Relaxed structures: TiGe2TaO6

In TiGe2TaO6, every Ti atom was replaced by Al or Y. Each began in the structure of TiGe2TaO6, and the atoms and the lattice relaxed within its symmetry.

YGe2TaO6 (Fm-3m), unstable to distortion according to a learned potential, relaxed in PBEsol (Quantum ESPRESSO):
{"group": "Fm-3m", "cell": {"a": 8.231}, "sites": [["Ge", "8c", 0.25, 0.25, 0.25], ["O", "24e", 0, 0, 0.2619], ["Ta", "4b", 0, 0, 0.5], ["Y", "4a", 0, 0, 0]]}

YGe2TaO6 (Fm-3m), held on the lattice of TiGe2TaO6, relaxed in PBEsol (Quantum ESPRESSO):
{"group": "Fm-3m", "cell": {"a": 7.827}, "sites": [["Ge", "8c", 0.25, 0.25, 0.25], ["O", "24e", 0, 0, 0.2592], ["Ta", "4b", 0, 0, 0.5], ["Y", "4a", 0, 0, 0]]}
